Relaxed structures: HfTiMo2N2

One point defect at a time was put into HfTiMo2N2: Mo-on-Ti antisite; Mo vacancy (site 1 of 2); Hf interstitial. The perfect cell has 24 atoms. Its lattice was held, and the atoms relaxed.

HfTiMo2N2 (Pm), relaxed in PBEsol:
{"group": "Pm", "cell": {"a": 4.769, "b": 2.983, "c": 5.267, "beta": 91.41}, "sites": [["Hf", "1a", 0.2348, 0, 0.6581], ["Mo", "1a", 0.7522, 0, 0.333], ["Mo", "1b", 0.7446, 0.5, 0.8444], ["N", "1a", 0.9973, 0, 0.0127], ["N", "1b", 0.51, 0.5, 0.4954], ["Ti", "1b", 0.2611, 0.5, 0.1564]]}

A neutral Mo-on-Ti antisite in HfTiMo2N2 (Pm), 24-atom cell, relaxed in r2SCAN:
24
Lattice="-4.7319 0 5.2576 4.8432 0 5.3712 -4.7876 5.9999 -0.0568" pbc="T T T"
Mo -1.201 1.5 0.811
Hf -3.645 2.995 1.752
Hf -3.641 5.999 1.779
N -2.333 1.5 2.623
N -2.329 4.492 2.653
Mo -1.157 0.006 3.546
Mo -1.157 2.994 3.546
Ti -3.481 1.5 4.442
Mo 1.302 1.5 4.45
Ti -3.486 4.531 4.44
N -4.72 3.008 5.187
N 0.002 3.016 5.247
N -4.785 5.984 5.19
Mo -1.164 1.5 6.132
Mo -5.95 4.479 6.09
Mo -1.162 4.521 6.147
Hf 1.198 0.005 7.123
Hf -3.585 3.001 7.093
N -2.219 1.5 7.964
N -2.273 4.508 7.967
Mo -5.877 5.984 8.812
Mo -1.089 3.016 8.869
Ti -3.43 4.469 9.755
N -4.665 5.992 10.502

A neutral Mo-on-Ti antisite in HfTiMo2N2 (Pm), 24-atom cell, relaxed in PBEsol:
24
Lattice="-4.7069 0 5.205 4.83 0 5.3286 -4.7684 5.9663 -0.0618" pbc="T T T"
Mo -1.192 1.492 0.805
Hf -3.624 2.98 1.734
Hf 1.15 0.001 1.818
N -2.31 1.492 2.603
N -2.307 4.468 2.629
Mo -1.15 0.005 3.507
Mo -1.15 2.978 3.507
Ti -3.47 1.492 4.391
Mo 1.287 1.492 4.418
Ti -3.473 4.496 4.393
N -4.704 2.99 5.14
N -4.761 5.95 5.138
N 0.008 3 5.2
Mo -5.912 4.455 6.027
Mo -1.146 1.492 6.073
Mo -1.144 4.494 6.089
Hf -3.557 2.982 7.023
Hf 1.206 0.003 7.062
N -2.198 1.492 7.895
N -2.245 4.481 7.896
Mo -5.852 5.954 8.727
Mo -1.084 2.996 8.789
Ti -3.412 4.454 9.659
N -4.643 5.96 10.407

A neutral Mo vacancy (site 1 of 2) in HfTiMo2N2 (Pm), 24-atom cell, relaxed in r2SCAN:
23
Lattice="-4.7319 0 5.2576 4.8432 0 5.3712 -4.7876 5.9999 -0.0568" pbc="T T T"
Mo -1.21 1.5 0.837
Hf -3.685 3.003 1.749
Hf 1.222 0.03 1.8
N -2.318 4.48 2.626
N -2.331 1.5 2.687
Mo -5.874 5.997 3.442
Mo -1.086 3.002 3.499
Ti -3.586 1.5 4.396
Ti -3.48 4.461 4.429
Ti 1.173 1.5 4.541
N -4.735 2.989 5.185
N 0.1 3.086 5.234
N -4.688 5.913 5.177
Mo -5.921 4.463 6.079
Mo -1.134 4.536 6.136
Hf -3.51 2.97 7.058
Hf -3.63 5.996 7.064
N -2.262 4.52 7.94
N -2.358 1.5 8.101
Mo -5.924 5.98 8.828
Mo -1.136 3.02 8.885
Ti -3.425 4.539 9.743
N 0.108 0.011 10.557

A neutral Mo vacancy (site 1 of 2) in HfTiMo2N2 (Pm), 24-atom cell, relaxed in PBEsol:
23
Lattice="-4.7069 0 5.205 4.83 0 5.3286 -4.7684 5.9663 -0.0618" pbc="T T T"
Mo -1.191 1.492 0.83
Hf -3.661 2.985 1.726
Hf 1.224 0.026 1.787
N -2.295 4.455 2.604
N -2.305 1.492 2.651
Mo -5.859 5.964 3.413
Mo -1.091 2.986 3.475
Ti -3.567 1.492 4.338
Ti -3.467 4.436 4.38
Ti 1.168 1.492 4.5
N -4.71 2.972 5.137
N -4.69 5.897 5.134
N 0.079 3.053 5.196
Mo -5.885 4.44 6.017
Mo -1.117 4.509 6.079
Hf -3.483 2.957 6.992
Hf -3.6 5.964 6.993
N -2.234 4.495 7.871
N -2.309 1.492 8.008
Mo -5.898 5.95 8.744
Mo -1.129 3 8.805
Ti -3.405 4.514 9.647
N 0.12 0.011 10.466

A neutral Hf interstitial in HfTiMo2N2 (Pm), 24-atom cell, relaxed in r2SCAN:
25
Lattice="-4.7319 0 5.2576 4.8432 0 5.3712 -4.7876 5.9999 -0.0568" pbc="T T T"
Mo -1.132 1.498 0.915
Hf -3.392 3.077 1.529
Hf 1.364 0 1.815
N -2.362 1.43 2.747
N -2.328 4.457 2.802
Mo -0.689 0 3.026
Mo -1.405 2.851 3.849
Mo 3.436 0 3.948
Ti -4.074 1.676 3.971
Ti 1.169 1.463 4.426
Ti -3.619 4.537 4.37
Hf -2.224 0 4.797
N -4.522 0 5.152
N -0.055 0 5.294
N 0.004 2.95 5.314
N -4.784 3.05 5.257
Mo -1.076 4.502 6.23
Mo -0.881 1.569 6.608
Mo -5.668 4.431 6.551
Hf -3.337 2.923 6.844
Hf 1.361 0 6.968
N -2.272 1.543 8.116
N -2.306 4.57 8.062
Mo -1.349 3.149 9.164
Ti -4.018 4.324 9.285

A neutral Hf interstitial in HfTiMo2N2 (Pm), 24-atom cell, relaxed in PBEsol:
25
Lattice="-4.7069 0 5.205 4.83 0 5.3286 -4.7684 5.9663 -0.0618" pbc="T T T"
Mo -1.107 1.489 0.91
Hf -3.364 3.068 1.502
Hf 1.356 0 1.822
N -2.344 1.424 2.707
N -2.307 4.428 2.786
Mo -0.688 0 3.026
Mo -1.403 2.824 3.812
Mo 3.424 0 3.908
Ti -4.054 1.661 3.917
Ti -3.608 4.502 4.33
Ti 1.161 1.465 4.392
Hf -2.24 0 4.768
N -4.524 0 5.11
N -0.068 0 5.238
N -4.762 3.037 5.201
N 0.006 2.929 5.263
Mo -1.045 4.477 6.176
Mo -0.858 1.552 6.549
Mo -5.627 4.415 6.487
Hf -3.302 2.899 6.769
Hf 1.379 0 6.891
N -2.282 4.542 7.974
N -2.245 1.538 8.053
Mo -1.342 3.142 9.079
Ti -3.993 4.305 9.184
